Relaxed structures: CuBSe2

In CuBSe2, a fraction x of the B atoms was replaced by Al. Every composition used one cell of 8 atoms with 2 of these sites, and the atoms and the lattice relaxed.

CuBSe2 (I-42d), relaxed in LDA (VASP):
{"group": "I-42d", "cell": {"a": 5.197, "c": 9.604}, "sites": [["B", "4b", 0, 0, 0.5], ["Cu", "4a", 0, 0, 0], ["Se", "8d", 0.2064, 0.25, 0.625]]}
